Relaxed structures: AgGaO2

Biaxial strain was applied to AgGaO2 in the (0001) plane. Positive strain is tensile. The atoms and the rest of the lattice relaxed, so that the only stress is the imposed one.

AgGaO2 (R-3m), relaxed in WC (GPAW):
{"group": "R-3m", "cell": {"a": 3.005, "c": 18.593}, "sites": [["Ag", "3a", 0, 0, 0], ["Ga", "3b", 0, 0, 0.5], ["O", "6c", 0, 0, 0.1118]]}

AgGaO2 (R-3m), relaxed in TPSSh (VASP):
{"group": "R-3m", "cell": {"a": 2.994, "c": 18.65}, "sites": [["Ag", "3a", 0, 0, 0], ["Ga", "3b", 0, 0, 0.5], ["O", "6c", 0, 0, 0.1128]]}

AgGaO2 (R-3m), +0.75% biaxial strain in the (0001) plane, relaxed in HSE06 (VASP):
{"group": "R-3m", "cell": {"a": 3.025, "c": 18.525}, "sites": [["Ag", "3a", 0, 0, 0], ["Ga", "3b", 0, 0, 0.5], ["O", "6c", 0, 0, 0.1131]]}

AgGaO2 (R-3m), +0.75% biaxial strain in the (0001) plane, relaxed in PBEsol (VASP):
{"group": "R-3m", "cell": {"a": 3.01, "c": 18.463}, "sites": [["Ag", "3a", 0, 0, 0], ["Ga", "3b", 0, 0, 0.5], ["O", "6c", 0, 0, 0.1125]]}

AgGaO2 (R-3m), +0.75% biaxial strain in the (0001) plane, relaxed in r2SCAN (VASP):
{"group": "R-3m", "cell": {"a": 3.014, "c": 18.583}, "sites": [["Ag", "3a", 0, 0, 0], ["Ga", "3b", 0, 0, 0.5], ["O", "6c", 0, 0, 0.113]]}

AgGaO2 (R-3m), +0.75% biaxial strain in the (0001) plane, relaxed in TPSSh (VASP):
{"group": "R-3m", "cell": {"a": 3.016, "c": 18.601}, "sites": [["Ag", "3a", 0, 0, 0], ["Ga", "3b", 0, 0, 0.5], ["O", "6c", 0, 0, 0.113]]}

AgGaO2 (R-3m), +1.5% biaxial strain in the (0001) plane, relaxed in HSE06 (VASP):
{"group": "R-3m", "cell": {"a": 3.047, "c": 18.478}, "sites": [["Ag", "3a", 0, 0, 0], ["Ga", "3b", 0, 0, 0.5], ["O", "6c", 0, 0, 0.1134]]}

AgGaO2 (R-3m), +1.5% biaxial strain in the (0001) plane, relaxed in PBEsol (VASP):
{"group": "R-3m", "cell": {"a": 3.033, "c": 18.41}, "sites": [["Ag", "3a", 0, 0, 0], ["Ga", "3b", 0, 0, 0.5], ["O", "6c", 0, 0, 0.1128]]}

AgGaO2 (R-3m), +1.5% biaxial strain in the (0001) plane, relaxed in r2SCAN (VASP):
{"group": "R-3m", "cell": {"a": 3.036, "c": 18.534}, "sites": [["Ag", "3a", 0, 0, 0], ["Ga", "3b", 0, 0, 0.5], ["O", "6c", 0, 0, 0.1132]]}

AgGaO2 (R-3m), +1.5% biaxial strain in the (0001) plane, relaxed in TPSSh (VASP):
{"group": "R-3m", "cell": {"a": 3.039, "c": 18.552}, "sites": [["Ag", "3a", 0, 0, 0], ["Ga", "3b", 0, 0, 0.5], ["O", "6c", 0, 0, 0.1133]]}

AgGaO2 (R-3m), +2.25% biaxial strain in the (0001) plane, relaxed in HSE06 (VASP):
{"group": "R-3m", "cell": {"a": 3.07, "c": 18.431}, "sites": [["Ag", "3a", 0, 0, 0], ["Ga", "3b", 0, 0, 0.5], ["O", "6c", 0, 0, 0.1136]]}

AgGaO2 (R-3m), +2.25% biaxial strain in the (0001) plane, relaxed in PBEsol (VASP):
{"group": "R-3m", "cell": {"a": 3.055, "c": 18.358}, "sites": [["Ag", "3a", 0, 0, 0], ["Ga", "3b", 0, 0, 0.5], ["O", "6c", 0, 0, 0.1131]]}

AgGaO2 (R-3m), +2.25% biaxial strain in the (0001) plane, relaxed in r2SCAN (VASP):
{"group": "R-3m", "cell": {"a": 3.059, "c": 18.483}, "sites": [["Ag", "3a", 0, 0, 0], ["Ga", "3b", 0, 0, 0.5], ["O", "6c", 0, 0, 0.1135]]}

AgGaO2 (R-3m), +2.25% biaxial strain in the (0001) plane, relaxed in WC (GPAW):
{"group": "R-3m", "cell": {"a": 3.072, "c": 18.415}, "sites": [["Ag", "3a", 0, 0, 0], ["Ga", "3b", 0, 0, 0.5], ["O", "6c", 0, 0, 0.1128]]}

AgGaO2 (R-3m), +2.25% biaxial strain in the (0001) plane, relaxed in TPSSh (VASP):
{"group": "R-3m", "cell": {"a": 3.061, "c": 18.502}, "sites": [["Ag", "3a", 0, 0, 0], ["Ga", "3b", 0, 0, 0.5], ["O", "6c", 0, 0, 0.1136]]}

AgGaO2 (R-3m), +2.25% biaxial strain in the (0001) plane, other dimensions held, relaxed in HSE06 (VASP):
{"group": "R-3m", "cell": {"a": 3.07, "c": 18.572}, "sites": [["Ag", "3a", 0, 0, 0], ["Ga", "3b", 0, 0, 0.5], ["O", "6c", 0, 0, 0.1136]]}

AgGaO2 (R-3m), +2.25% biaxial strain in the (0001) plane, other dimensions held, relaxed in PBEsol (VASP):
{"group": "R-3m", "cell": {"a": 3.055, "c": 18.516}, "sites": [["Ag", "3a", 0, 0, 0], ["Ga", "3b", 0, 0, 0.5], ["O", "6c", 0, 0, 0.113]]}

AgGaO2 (R-3m), +2.25% biaxial strain in the (0001) plane, other dimensions held, relaxed in r2SCAN (VASP):
{"group": "R-3m", "cell": {"a": 3.059, "c": 18.634}, "sites": [["Ag", "3a", 0, 0, 0], ["Ga", "3b", 0, 0, 0.5], ["O", "6c", 0, 0, 0.1134]]}

AgGaO2 (R-3m), +2.25% biaxial strain in the (0001) plane, other dimensions held, relaxed in TPSSh (VASP):
{"group": "R-3m", "cell": {"a": 3.061, "c": 18.65}, "sites": [["Ag", "3a", 0, 0, 0], ["Ga", "3b", 0, 0, 0.5], ["O", "6c", 0, 0, 0.1135]]}
